Relaxed structures: W2IrRh

The outermost plane of Rh on both faces of a (110) film of W2IrRh was replaced by Co, Ni or Cu. The film has 16 atoms in its cell. They relaxed, at the in-plane lattice that an earlier step gave it.

A (110) film of W2IrRh, about 8 Å thick, relaxed in PBEsol:
16
Lattice="7.7852 0 0 0 3.8715 0 0 0 18.8074" pbc="T T F"
Rh 0 0 6.562
Ir 3.893 0 6.588
W 1.98 1.936 6.607
W 5.806 1.936 6.607
W 1.93 0 8.368
W 5.855 0 8.368
Rh 0 1.936 8.417
Ir 3.893 1.936 8.449
Rh 0 0 10.39
Ir 3.893 0 10.358
W 1.93 1.936 10.44
W 5.855 1.936 10.44
W 1.98 0 12.2
W 5.806 0 12.2
Rh 0 1.936 12.245
Ir 3.893 1.936 12.219

A (110) film of W2IrRh, about 8 Å thick, relaxed in r2SCAN:
16
Lattice="7.7852 0 0 0 3.8715 0 0 0 18.8074" pbc="T T F"
Rh 0 0 6.533
Ir 3.893 0 6.567
W 1.99 1.936 6.583
W 5.795 1.936 6.583
W 1.929 0 8.355
W 5.856 0 8.355
Rh 0 1.936 8.409
Ir 3.893 1.936 8.446
Rh 0 0 10.399
Ir 3.893 0 10.362
W 1.929 1.936 10.452
W 5.856 1.936 10.452
W 1.99 0 12.224
W 5.795 0 12.224
Ir 3.893 1.936 12.241
Rh 0 1.936 12.274

A (110) film of W2IrRh, about 8 Å thick, with Co for the outermost Rh, spin-polarized, relaxed in PBEsol:
16
Lattice="7.7852 0 0 0 3.8715 0 0 0 18.6833" pbc="T T F"
Ir 3.893 0 6.52
W 1.891 1.936 6.557
W 5.895 1.936 6.557
Co 0 0 6.679
W 1.932 0 8.301
W 5.853 0 8.301
Rh 0 1.936 8.376
Ir 3.893 1.936 8.362
Rh 0 0 10.307
Ir 3.893 0 10.322
W 1.932 1.936 10.382
W 5.853 1.936 10.382
Co 0 1.936 12.004
W 1.891 0 12.126
W 5.895 0 12.126
Ir 3.893 1.936 12.164

A (110) film of W2IrRh, about 8 Å thick, with Ni for the outermost Rh, relaxed in PBEsol:
16
Lattice="7.7852 0 0 0 3.8715 0 0 0 18.6833" pbc="T T F"
Ir 3.893 0 6.537
W 1.951 1.936 6.554
W 5.834 1.936 6.554
Ni 0 0 6.657
W 1.93 0 8.305
W 5.855 0 8.305
Rh 0 1.936 8.361
Ir 3.893 1.936 8.375
Rh 0 0 10.322
Ir 3.893 0 10.309
W 1.93 1.936 10.378
W 5.855 1.936 10.378
Ni 0 1.936 12.027
W 1.951 0 12.129
W 5.834 0 12.129
Ir 3.893 1.936 12.147

A (110) film of W2IrRh, about 8 Å thick, with Ni for the outermost Rh, relaxed in r2SCAN:
16
Lattice="7.7852 0 0 0 3.8715 0 0 0 18.6833" pbc="T T F"
Ir 3.893 0 6.512
W 1.951 1.936 6.53
W 5.834 1.936 6.53
Ni 0 0 6.634
W 1.931 0 8.294
W 5.854 0 8.294
Rh 0 1.936 8.356
Ir 3.893 1.936 8.37
Rh 0 0 10.327
Ir 3.893 0 10.314
W 1.931 1.936 10.389
W 5.854 1.936 10.389
Ni 0 1.936 12.049
W 1.951 0 12.153
W 5.834 0 12.153
Ir 3.893 1.936 12.171

A (110) film of W2IrRh, about 8 Å thick, with Cu for the outermost Rh, relaxed in PBEsol:
16
Lattice="7.7852 0 0 0 3.8715 0 0 0 18.6833" pbc="T T F"
W 2.007 1.936 6.547
W 5.779 1.936 6.547
Cu 0 0 6.561
Ir 3.893 0 6.556
W 1.929 0 8.314
W 5.856 0 8.314
Rh 0 1.936 8.353
Ir 3.893 1.936 8.383
Rh 0 0 10.33
Ir 3.893 0 10.3
W 1.929 1.936 10.37
W 5.856 1.936 10.37
W 2.007 0 12.136
W 5.779 0 12.136
Cu 0 1.936 12.122
Ir 3.893 1.936 12.127

A (110) film of W2IrRh, about 8 Å thick, with Cu for the outermost Rh, relaxed in r2SCAN:
16
Lattice="7.7852 0 0 0 3.8715 0 0 0 18.6833" pbc="T T F"
Cu 0 0 6.532
Ir 3.893 0 6.534
W 2.009 1.936 6.519
W 5.776 1.936 6.519
W 1.931 0 8.304
W 5.855 0 8.304
Rh 0 1.936 8.349
Ir 3.893 1.936 8.38
Rh 0 0 10.335
Ir 3.893 0 10.303
W 1.931 1.936 10.38
W 5.855 1.936 10.38
Ir 3.893 1.936 12.149
W 2.009 0 12.164
W 5.776 0 12.164
Cu 0 1.936 12.151
